Relaxed structures: YGe2NbO8

One point defect at a time was put into YGe2NbO8: Ge vacancy (site 2 of 2); O interstitial; Nb interstitial. The perfect cell has 24 atoms. Its lattice was held, and the atoms relaxed.

A neutral Ge vacancy (site 2 of 2) in YGe2NbO8 (I-4), 24-atom cell, spin-polarized, relaxed in PBEsol (VASP):
23
Lattice="2.4315 -5.34 -2.4315 -2.4315 -5.34 2.4315 -4.8631 0 -4.8631" pbc="T T T"
O -3.62 -3.573 -4.038
O -5.8 -7.09 -3.771
O -3.169 -6.315 -3.732
O -0.848 -7.194 -3.6
O -4.023 -1.188 -3.46
O -3.533 -8.848 -3.39
O -1.13 -4.393 -3.162
O -5.893 -4.108 -3.248
Ge -4.88 -8.018 -2.58
Nb -4.765 -2.66 -2.459
Ge -2.432 -5.357 -2.432
Nb -0.098 -2.66 -2.404
Y -2.432 -0.017 -2.432
Ge 0.017 -8.018 -2.283
O -3.733 -4.393 -1.701
O 1.03 -4.108 -1.615
O -1.33 -8.848 -1.473
O -0.84 -1.188 -1.403
O -4.015 -7.194 -1.263
O 0.937 -7.09 -1.093
O -1.695 -6.315 -1.131
O -1.243 -3.573 -0.825
Y 0 -5.331 0

A neutral O interstitial in YGe2NbO8 (I-4), 24-atom cell, relaxed in PBEsol (VASP):
25
Lattice="2.4315 -5.34 -2.4315 -2.4315 -5.34 2.4315 -4.8631 0 -4.8631" pbc="T T T"
O -3.185 -4.572 -6.428
Y -4.802 -5.334 -4.914
Nb -2.382 -8.001 -4.819
Ge -2.404 -2.771 -4.808
Y 0.028 -5.25 -4.707
O -3.828 -3.449 -3.98
O -0.886 -7.14 -3.681
O -3.212 -6.274 -3.695
O -5.814 -7.158 -3.592
O -1.457 -4.182 -3.37
O -3.95 -1.021 -3.438
O -3.483 -8.762 -3.328
O -5.897 -4.431 -3.221
Ge -6.897 -5.699 -2.546
Nb -0.152 -2.608 -2.501
Ge 0.012 -7.962 -2.385
Ge -2.496 -5.315 -2.404
O 0.366 -4.64 -2.169
O -3.721 -4.33 -1.585
O -1.319 -8.686 -1.468
O -0.753 -0.972 -1.307
O -3.962 -7.105 -1.153
O 0.961 -7.236 -1.066
O -1.671 -6.222 -1.125
O -1.165 -3.428 -0.907

A neutral Nb interstitial in YGe2NbO8 (I-4), 24-atom cell, spin-polarized, relaxed in PBEsol (VASP):
25
Lattice="2.4315 -5.34 -2.4315 -2.4315 -5.34 2.4315 -4.8631 0 -4.8631" pbc="T T T"
Ge -4.785 -0.548 -4.911
Nb -2.507 -7.915 -4.811
Y -0.135 -5.209 -4.814
Ge -2.469 -2.813 -4.434
O -3.956 -3.565 -3.918
O -3.343 -6.217 -3.825
O -1.036 -6.938 -3.633
O -5.937 -7.231 -3.415
O -4.066 -1.089 -3.437
O -1.482 -4.117 -3.304
O -3.717 -8.767 -3.229
O -6.141 -4.573 -3.13
Ge -2.626 -5.322 -2.469
O 1.316 -4.76 -1.697
O -1.382 -8.773 -1.582
O -3.666 -4.14 -1.518
O -0.942 -0.899 -1.403
O 0.78 -7.309 -1.341
O -4.027 -6.824 -1.318
O -1.741 -6.129 -1.168
O -1.067 -3.449 -0.956
Ge -2.58 -2.813 -0.342
Nb -2.594 -7.718 -0.084
Y -0.078 -5.267 -0.107
Nb -0.175 -8.448 0.058
